Computed properties of Sc3TiNiPt (P4/mmm)

This crystal was derived from Sc3ZrPd2 (P4/mmm) by replacing Pd by Ni, then replacing Zr by Ti, then making a 1 + 1 superlattice of Ni and Pt (110) planes (on the ordered crystal's own axes).

Structure relaxed by PBEsol in our DFT code. Also run on that structure: r2SCAN+SOC (VASP) and AM05 (VASP). Relaxed separately: the machine-learned potential MACE-MPA-0.

Computing times, on virtual CPUs of a shared AMD EPYC server
Method | k-points | One run
PBEsol (our DFT code) | 7×7×3 | 60 s on 1 CPU
AM05 (VASP) | 7×7×3 | not given
r2SCAN+SOC (VASP) | 7×7×3 | not given
r2SCAN (VASP) | 7×7×3 | not given
TM (VASP) | 7×7×3 | not given
MACE-MPA-0 | n/a | under 1 s on 1 CPU
One run is the wall time to compute the 12-atom cell from scratch, at fixed geometry with those k-points, plus any analysis of its bands, orbitals and charges, which differs between methods.

A machine-learned potential finds that this structure, once disturbed, distorts and gains at least 9 meV per atom. The density of states is a broadened average over interpolated bands, and can be 20% or more from the value at the Fermi level itself. Bulk Sc3TiNiPt (1 + 1 superlattice) was computed with parallel spins. At its relaxed geometry under PBEsol, one antiparallel start ends within 15 meV per magnetic atom, so the true order is left open.

The crystal is tetragonal (P4/mmm). Its primitive cell in POSCAR format:
Sc3TiNiPt
1.0
0 4.5636 0
0 0 4.5636
10.0818 0 0
Sc Ti Pt Ni
6 2 2 2
Direct
0 0 0
0.5 0.5 0
0 0 0.6905
0.5 0.5 0.6905
0 0 0.3095
0.5 0.5 0.3095
0.5 0 0.5
0 0.5 0.5
0.5 0 0.8447
0.5 0 0.1553
0 0.5 0.8538
0 0.5 0.1462

Property | Method and value
Formation energy (eV/atom) | MACE-MPA-0 gives −0.526
Spin moment per atom (μB) | r2SCAN+SOC gives 0.05, AM05 gives 0.00
Volume per atom (Å³) | MACE-MPA-0 gives 18.04
Bulk modulus (GPa) | MACE-MPA-0 gives 98
Density of states within 0.4 eV of E_F (states/eV per atom) | r2SCAN+SOC gives 0.88, AM05 gives 0.99

The hybrid HSE06 in our DFT code has no result, as its electronic state failed the program's own checks.

At 0 K, MACE-MPA-0 finds it unstable, with imaginary vibration at the zone centre (down to 62i cm⁻¹).